Computed properties of RbCsS (P4/nmm)

RbCsS was derived from RbLiS (P4/nmm) by replacing Li by Cs.

Structure relaxed by HSE06 in the program VASP. Also run on that structure: rSCAN (Quantum ESPRESSO). Relaxed separately: r2SCAN (VASP) and the machine-learned potential SevenNet-0+D3(BJ).

Computing times, on virtual CPUs of a shared Intel Xeon server
Method | k-points | One run
HSE06 (VASP) | 5×5×3 | not given
r2SCAN (VASP) | 6×6×3 | not given
rSCAN (Quantum ESPRESSO) | 6×6×3 | 3.3 min on 2 CPUs
rMGGAC (VASP) | 6×6×3 | not given
RS-DDH (VASP) | 3×3×2 | not given
SevenNet-0+D3(BJ) | n/a | under 1 s on 1 CPU
One run is the wall time to compute the 6-atom cell from scratch, at fixed geometry with those k-points, plus any analysis of its bands, orbitals and charges, which differs between methods. One run of RS-DDH (VASP) leaves out the run for its permittivity. Semilocal runs correct the energies, forces and stresses of HSE06 (VASP) for a coarse k-mesh, and a single run's time leaves them out.

A machine-learned potential finds that this structure, once disturbed, distorts and gains at least 92 meV per atom. The formation energy's elemental references include the S8 molecule.

The crystal is tetragonal (P4/nmm). Its primitive cell in extended XYZ format, in Å:
6
Lattice="5.3163 0 0 0 5.3163 0 0 0 8.5841" pbc="T T T"
Cs 0 0 0
Cs 2.658 2.658 0
S 2.658 0 6.435
S 0 2.658 2.149
Rb 2.658 0 3.268
Rb 0 2.658 5.316

At 0 K, PBEsol in the program GPAW finds almost no stiffness against one strain.

Band gap (eV): HSE06 gives 2.83, r2SCAN gives 2.46, rSCAN gives 2.28
Formation energy (eV/atom): HSE06 gives −0.975, r2SCAN gives −1.130, SevenNet-0+D3(BJ) gives −1.069
Volume per atom (Å³): HSE06 gives 40.44, r2SCAN gives 39.86, SevenNet-0+D3(BJ) gives 39.02
Bulk modulus (GPa): SevenNet-0+D3(BJ) gives 16
Harmonic-mean electron mass (m_e): r2SCAN gives 0.368
Highest TO phonon at Γ (cm⁻¹): SevenNet-0+D3(BJ) gives 182

In HSE06 the gap is direct; the valence edge is mainly S p; the conduction edge is mainly S s, Rb s and Cs s. The hybrid RS-DDH in the program VASP disagrees on the band gap, giving 3.58 eV.